Relaxed structures: LiBC2O4F2

One point defect at a time was put into LiBC2O4F2: C vacancy; O vacancy (site 1 of 2). The perfect cell has 40 atoms. Its lattice was held, and the atoms relaxed.

A neutral C vacancy in LiBC2O4F2 (Cmcm), 40-atom cell, relaxed in HSE06:
39
Lattice="-6.4005 0 0 -3.2003 5.8592 0 0 0 -12.8819" pbc="T T T"
O -3.2 4.571 -12.67
O -3.2 2.349 -12.328
C -3.2 3.583 -11.97
Li -6.401 0.403 -11.433
F -4.344 0.719 -11.064
F -2.056 0.719 -11.064
B -3.2 1.481 -11.095
C -3.2 3.667 -10.451
O -3.2 2.475 -9.968
O -3.2 4.729 -9.868
O -6.401 3.576 -9.329
O -6.401 2.226 -8.89
B -6.401 4.41 -8.105
F -7.53 5.203 -8.024
F -5.271 5.203 -8.024
Li -3.2 5.236 -7.901
C -6.401 2.212 -7.555
O -6.401 1.144 -6.97
O -6.401 3.383 -7.029
O -3.2 4.444 -6.088
O -3.2 2.205 -5.982
C -3.2 3.393 -5.489
Li -6.401 0.425 -5.062
F -4.337 0.431 -4.915
F -2.063 0.431 -4.915
B -3.2 1.197 -4.865
C -3.2 3.302 -3.965
O -3.2 2.054 -3.631
O -6.401 1.393 -3.154
O -3.2 4.265 -3.243
O -6.401 3.627 -2.872
C -6.401 2.396 -2.48
B -6.401 4.546 -1.68
F -7.532 5.319 -1.656
F -5.269 5.319 -1.656
Li -3.2 5.417 -1.655
C -6.401 2.377 -0.952
O -6.401 3.587 -0.515
O -6.401 1.352 -0.308

A neutral C vacancy in LiBC2O4F2 (Cmcm), 40-atom cell, relaxed in PBEsol:
39
Lattice="-6.365 0 0 -3.1825 5.8265 0 0 0 -12.8247" pbc="T T T"
O -3.182 4.539 -12.642
O -3.182 2.299 -12.298
C -3.182 3.543 -11.934
Li -6.365 0.391 -11.369
B -3.182 1.435 -11.053
F -4.332 0.668 -11.019
F -2.033 0.668 -11.019
C -3.182 3.63 -10.414
O -3.182 2.432 -9.918
O -3.182 4.703 -9.827
O -6.365 3.578 -9.302
O -6.365 2.213 -8.843
B -6.365 4.42 -8.077
F -7.499 5.225 -8.002
F -5.231 5.225 -8.002
Li -3.182 5.218 -7.879
C -6.365 2.218 -7.497
O -6.365 3.404 -6.981
O -6.365 1.143 -6.902
O -3.182 4.396 -6.1
O -3.182 2.139 -5.968
C -3.182 3.343 -5.484
Li -6.365 0.386 -5.004
F -4.325 0.377 -4.862
F -2.04 0.377 -4.862
B -3.182 1.15 -4.825
C -3.182 3.278 -3.96
O -3.182 2.027 -3.593
O -3.182 4.267 -3.251
O -6.365 1.381 -3.135
O -6.365 3.636 -2.872
C -6.365 2.399 -2.463
B -6.365 4.562 -1.676
F -7.502 5.341 -1.658
F -5.228 5.341 -1.658
Li -3.182 5.416 -1.66
C -6.365 2.39 -0.934
O -6.365 3.612 -0.495
O -6.365 1.359 -0.279

A neutral C vacancy in LiBC2O4F2 (Cmcm), 40-atom cell, relaxed in r2SCAN:
39
Lattice="-6.2856 0 0 -3.1428 5.7132 0 0 0 -12.5776" pbc="T T T"
O -3.143 4.402 -12.435
O -3.143 2.168 -12.101
C -3.143 3.408 -11.735
Li -6.286 0.346 -11.13
B -3.143 1.297 -10.862
F -4.286 0.531 -10.831
F -1.999 0.531 -10.831
C -3.143 3.486 -10.214
O -3.143 2.288 -9.727
O -3.143 4.55 -9.624
O -6.286 3.571 -9.148
O -6.286 2.208 -8.662
B -6.286 4.431 -7.936
F -7.414 5.236 -7.872
F -5.157 5.236 -7.872
Li -3.143 5.17 -7.738
C -6.286 2.24 -7.317
O -6.286 3.433 -6.827
O -6.286 1.183 -6.705
O -3.143 4.244 -6.044
O -3.143 1.997 -5.872
C -3.143 3.207 -5.414
Li -6.286 0.322 -4.865
F -4.28 0.256 -4.736
F -2.006 0.256 -4.736
B -3.143 1.028 -4.716
C -3.143 3.171 -3.889
O -3.143 1.931 -3.502
O -3.143 4.17 -3.204
O -6.286 1.403 -3.073
O -6.286 3.65 -2.825
C -6.286 2.42 -2.41
B -6.286 4.587 -1.638
F -7.418 5.363 -1.628
F -5.153 5.363 -1.628
Li -3.143 5.364 -1.64
C -6.286 2.42 -0.88
O -6.286 3.644 -0.455
O -6.286 1.401 -0.22

A neutral O vacancy (site 1 of 2) in LiBC2O4F2 (Cmcm), 40-atom cell, relaxed in HSE06:
39
Lattice="-6.4005 0 0 -3.2003 5.8592 0 0 0 -12.8819" pbc="T T T"
O -3.2 4.502 -12.818
O -3.2 2.318 -12.318
C -3.2 3.584 -12.045
B -3.2 1.518 -11.059
F -4.334 0.753 -10.969
F -2.066 0.753 -10.969
Li -6.401 0.838 -10.931
C -3.2 3.749 -10.523
O -3.2 2.579 -9.98
O -3.2 4.817 -9.95
O -6.401 3.566 -9.376
C -6.401 2.315 -9.179
B -6.401 4.409 -8.095
F -7.535 5.174 -8.052
F -5.266 5.174 -8.052
Li -3.2 5.253 -7.968
C -6.401 2.188 -7.621
O -6.401 3.361 -7.059
O -6.401 1.137 -7.015
O -3.2 4.408 -6.205
O -3.2 2.169 -6.007
C -3.2 3.379 -5.571
Li -6.401 0.318 -4.859
F -4.34 0.456 -4.853
F -2.061 0.456 -4.853
B -3.2 1.223 -4.836
C -3.2 3.367 -4.05
O -3.2 2.142 -3.645
O -3.2 4.383 -3.399
O -6.401 1.314 -2.908
O -6.401 3.554 -2.776
C -6.401 2.358 -2.294
F -7.531 5.334 -1.698
F -5.27 5.334 -1.698
Li -3.2 5.428 -1.656
B -6.401 4.561 -1.648
C -6.401 2.447 -0.762
O -6.401 3.696 -0.425
O -6.401 1.484 -0.038

A neutral O vacancy (site 1 of 2) in LiBC2O4F2 (Cmcm), 40-atom cell, relaxed in PBEsol:
39
Lattice="-6.365 0 0 -3.1825 5.8265 0 0 0 -12.8247" pbc="T T T"
O -3.182 4.472 -12.766
O -3.182 2.264 -12.285
C -3.182 3.538 -11.995
B -3.182 1.458 -11.021
F -4.323 0.687 -10.936
F -2.042 0.687 -10.936
Li -6.365 0.814 -10.888
C -3.182 3.692 -10.472
O -3.182 2.512 -9.925
O -3.182 4.768 -9.89
O -6.365 3.559 -9.352
C -6.365 2.299 -9.136
B -6.365 4.419 -8.068
F -7.505 5.189 -8.033
F -5.225 5.189 -8.033
Li -3.182 5.236 -7.939
C -6.365 2.191 -7.574
O -6.365 3.378 -7.016
O -6.365 1.138 -6.949
O -3.182 4.385 -6.188
O -3.182 2.129 -5.983
C -3.182 3.35 -5.542
Li -6.365 0.323 -4.836
F -4.327 0.415 -4.814
F -2.038 0.415 -4.814
B -3.182 1.189 -4.799
C -3.182 3.345 -4.02
O -3.182 2.112 -3.602
O -3.182 4.372 -3.366
O -6.365 1.328 -2.935
O -6.365 3.586 -2.783
C -6.365 2.376 -2.305
F -7.501 5.359 -1.675
F -5.228 5.359 -1.675
B -6.365 4.58 -1.635
Li -3.182 5.435 -1.634
C -6.365 2.446 -0.773
O -6.365 3.7 -0.411
O -6.365 1.463 -0.055

A neutral O vacancy (site 1 of 2) in LiBC2O4F2 (Cmcm), 40-atom cell, relaxed in r2SCAN:
39
Lattice="-6.2856 0 0 -3.1428 5.7132 0 0 0 -12.5776" pbc="T T T"
O -3.143 4.358 -12.517
O -3.143 2.143 -12.099
C -3.143 3.405 -11.777
B -3.143 1.303 -10.858
F -4.279 0.533 -10.793
F -2.006 0.533 -10.793
Li -6.286 0.723 -10.713
C -3.143 3.52 -10.253
O -3.143 2.329 -9.738
O -3.143 4.579 -9.655
O -6.286 3.546 -9.181
C -6.286 2.292 -8.95
B -6.286 4.43 -7.913
F -7.418 5.203 -7.889
F -5.153 5.203 -7.889
Li -3.143 5.178 -7.768
C -6.286 2.213 -7.38
O -6.286 3.408 -6.847
O -6.286 1.177 -6.738
O -3.143 4.258 -6.08
O -3.143 2.013 -5.87
C -3.143 3.231 -5.433
Li -6.286 0.315 -4.756
F -4.28 0.297 -4.706
F -2.005 0.297 -4.706
B -3.143 1.07 -4.69
C -3.143 3.227 -3.909
O -3.143 1.995 -3.496
O -3.143 4.246 -3.253
O -6.286 1.394 -2.95
O -6.286 3.642 -2.755
C -6.286 2.425 -2.305
B -6.286 4.614 -1.591
F -7.417 5.39 -1.614
F -5.154 5.39 -1.614
Li -3.143 5.4 -1.584
C -6.286 2.465 -0.772
O -6.286 3.706 -0.387
O -6.286 1.47 -0.078
